Relaxed structures: AlN

Films of AlN with (11-20) faces were cut to different thicknesses. Each has the bulk's composition, and bare surfaces. The in-plane lattice was held at the bulk's, and all atoms relaxed.

The (11-20) surface of AlN (P63mc), 9.3 Å film, relaxed in PBEsol (VASP):
24
Lattice="4.9836 0 0 0 5.393 0 0 0 20.7841" pbc="T T F"
N 3.126 0.906 6.504
N 0.634 4.487 6.504
Al 4.899 0.735 6.691
Al 2.407 4.658 6.691
Al 2.513 1.809 8.007
Al 0.021 3.584 8.007
N 0.612 1.797 8.051
N 3.104 3.596 8.051
Al 0.013 0.893 9.628
N 3.09 0.909 9.606
N 0.598 4.484 9.606
Al 2.505 4.5 9.628
N 0.598 1.788 11.178
Al 2.505 1.803 11.156
Al 0.013 3.59 11.156
N 3.09 3.605 11.178
N 3.104 0.899 12.733
N 0.612 4.494 12.733
Al 0.021 0.887 12.777
Al 2.513 4.506 12.777
Al 2.407 1.961 14.093
Al 4.899 3.432 14.093
N 0.634 1.79 14.28
N 3.126 3.603 14.28
